Relaxed structures: ZnIn2SnAs4

In ZnIn2SnAs4, every Sn atom was replaced by Ge or Pb. Each began in the structure of ZnIn2SnAs4, and the atoms and the lattice relaxed within its symmetry.

ZnIn2SnAs4 (I-42m), relaxed in PBEsol (VASP):
{"group": "I-42m", "cell": {"a": 5.964, "c": 11.987}, "sites": [["As", "8i", 0.238, 0.238, 0.8806], ["In", "4d", 0, 0.5, 0.25], ["Sn", "2b", 0, 0, 0.5], ["Zn", "2a", 0, 0, 0]]}

ZnIn2SnAs4 (I-42m), relaxed in LDA (GPAW):
{"group": "I-42m", "cell": {"a": 5.891, "c": 11.839}, "sites": [["As", "8i", 0.2372, 0.2372, 0.8807], ["In", "4d", 0, 0.5, 0.25], ["Sn", "2b", 0, 0, 0.5], ["Zn", "2a", 0, 0, 0]]}

ZnIn2SnAs4 (I-42m), relaxed in SG4 (VASP):
{"group": "I-42m", "cell": {"a": 5.955, "c": 11.97}, "sites": [["As", "8i", 0.2381, 0.2381, 0.8808], ["In", "4d", 0, 0.5, 0.25], ["Sn", "2b", 0, 0, 0.5], ["Zn", "2a", 0, 0, 0]]}

ZnIn2SnAs4 (I-42m), relaxed in PBEsol0 (VASP):
{"group": "I-42m", "cell": {"a": 5.919, "c": 11.848}, "sites": [["As", "8i", 0.2405, 0.2405, 0.8802], ["In", "4d", 0, 0.5, 0.25], ["Sn", "2b", 0, 0, 0.5], ["Zn", "2a", 0, 0, 0]]}

ZnIn2SnAs4 (I-42m), relaxed in HSE06 (VASP):
{"group": "I-42m", "cell": {"a": 5.986, "c": 11.983}, "sites": [["As", "8i", 0.2412, 0.2412, 0.8801], ["In", "4d", 0, 0.5, 0.25], ["Sn", "2b", 0, 0, 0.5], ["Zn", "2a", 0, 0, 0]]}

ZnIn2GeAs4 (I-42m), relaxed in LDA (GPAW):
{"group": "I-42m", "cell": {"a": 5.799, "c": 11.609}, "sites": [["As", "8i", 0.25, 0.25, 0.8857], ["Ge", "2b", 0, 0, 0.5], ["In", "4d", 0, 0.5, 0.25], ["Zn", "2a", 0, 0, 0]]}

ZnIn2GeAs4 (I-42m), relaxed in SG4 (VASP):
{"group": "I-42m", "cell": {"a": 5.861, "c": 11.717}, "sites": [["As", "8i", 0.2485, 0.2485, 0.3861], ["Ge", "2b", 0, 0, 0.5], ["In", "4d", 0, 0.5, 0.25], ["Zn", "2a", 0, 0, 0]]}

ZnIn2GeAs4 (I-42m), relaxed in r2SCAN (GPAW):
{"group": "I-42m", "cell": {"a": 5.878, "c": 11.741}, "sites": [["As", "8i", 0.2478, 0.2478, 0.3858], ["Ge", "2b", 0, 0, 0.5], ["In", "4d", 0, 0.5, 0.25], ["Zn", "2a", 0, 0, 0]]}

ZnIn2GeAs4 (I-42m), relaxed in PBEsol0 (VASP):
{"group": "I-42m", "cell": {"a": 5.828, "c": 11.588}, "sites": [["As", "8i", 0.2464, 0.2464, 0.3853], ["Ge", "2b", 0, 0, 0.5], ["In", "4d", 0, 0.5, 0.25], ["Zn", "2a", 0, 0, 0]]}

ZnIn2PbAs4 (I-42m), relaxed in LDA (GPAW):
{"group": "I-42m", "cell": {"a": 5.931, "c": 11.962}, "sites": [["As", "8i", 0.2306, 0.2306, 0.878], ["In", "4d", 0, 0.5, 0.25], ["Pb", "2b", 0, 0, 0.5], ["Zn", "2a", 0, 0, 0]]}

ZnIn2PbAs4 (I-42m), relaxed in SG4 (VASP):
{"group": "I-42m", "cell": {"a": 5.996, "c": 12.108}, "sites": [["As", "8i", 0.2311, 0.2311, 0.8779], ["In", "4d", 0, 0.5, 0.25], ["Pb", "2b", 0, 0, 0.5], ["Zn", "2a", 0, 0, 0]]}

ZnIn2PbAs4 (I-42m), relaxed in r2SCAN (GPAW):
{"group": "I-42m", "cell": {"a": 6.019, "c": 12.13}, "sites": [["As", "8i", 0.2319, 0.2319, 0.8778], ["In", "4d", 0, 0.5, 0.25], ["Pb", "2b", 0, 0, 0.5], ["Zn", "2a", 0, 0, 0]]}

ZnIn2PbAs4 (I-42m), relaxed in PBEsol0 (VASP):
{"group": "I-42m", "cell": {"a": 5.961, "c": 12.011}, "sites": [["As", "8i", 0.2337, 0.2337, 0.8777], ["In", "4d", 0, 0.5, 0.25], ["Pb", "2b", 0, 0, 0.5], ["Zn", "2a", 0, 0, 0]]}

ZnIn2PbAs4 (I-42m), relaxed in HSE06 (VASP):
{"group": "I-42m", "cell": {"a": 6.035, "c": 12.156}, "sites": [["As", "8i", 0.2342, 0.2342, 0.8774], ["In", "4d", 0, 0.5, 0.25], ["Pb", "2b", 0, 0, 0.5], ["Zn", "2a", 0, 0, 0]]}

ZnIn2GeAs4 (I-42m), held on the lattice of ZnIn2SnAs4, relaxed in PBEsol (VASP):
{"group": "I-42m", "cell": {"a": 5.964, "c": 11.987}, "sites": [["As", "8i", 0.2481, 0.2481, 0.3854], ["Ge", "2b", 0, 0, 0.5], ["In", "4d", 0, 0.5, 0.25], ["Zn", "2a", 0, 0, 0]]}

ZnIn2GeAs4 (I-42m), held on the lattice of ZnIn2SnAs4, relaxed in LDA (GPAW):
{"group": "I-42m", "cell": {"a": 5.891, "c": 11.84}, "sites": [["As", "8i", 0.2494, 0.2494, 0.3853], ["Ge", "2b", 0, 0, 0.5], ["In", "4d", 0, 0.5, 0.25], ["Zn", "2a", 0, 0, 0]]}

ZnIn2GeAs4 (I-42m), held on the lattice of ZnIn2SnAs4, relaxed in SG4 (VASP):
{"group": "I-42m", "cell": {"a": 5.955, "c": 11.97}, "sites": [["As", "8i", 0.2478, 0.2478, 0.3857], ["Ge", "2b", 0, 0, 0.5], ["In", "4d", 0, 0.5, 0.25], ["Zn", "2a", 0, 0, 0]]}

ZnIn2GeAs4 (I-42m), held on the lattice of ZnIn2SnAs4, relaxed in r2SCAN (GPAW):
{"group": "I-42m", "cell": {"a": 5.974, "c": 11.989}, "sites": [["As", "8i", 0.2471, 0.2471, 0.3854], ["Ge", "2b", 0, 0, 0.5], ["In", "4d", 0, 0.5, 0.25], ["Zn", "2a", 0, 0, 0]]}

ZnIn2GeAs4 (I-42m), held on the lattice of ZnIn2SnAs4, relaxed in PBEsol0 (VASP):
{"group": "I-42m", "cell": {"a": 5.918, "c": 11.848}, "sites": [["As", "8i", 0.2457, 0.2457, 0.3849], ["Ge", "2b", 0, 0, 0.5], ["In", "4d", 0, 0.5, 0.25], ["Zn", "2a", 0, 0, 0]]}

ZnIn2GeAs4 (I-42m), held on the lattice of ZnIn2SnAs4, relaxed in HSE06 (VASP):
{"group": "I-42m", "cell": {"a": 5.988, "c": 11.975}, "sites": [["As", "8i", 0.245, 0.245, 0.3848], ["Ge", "2b", 0, 0, 0.5], ["In", "4d", 0, 0.5, 0.25], ["Zn", "2a", 0, 0, 0]]}
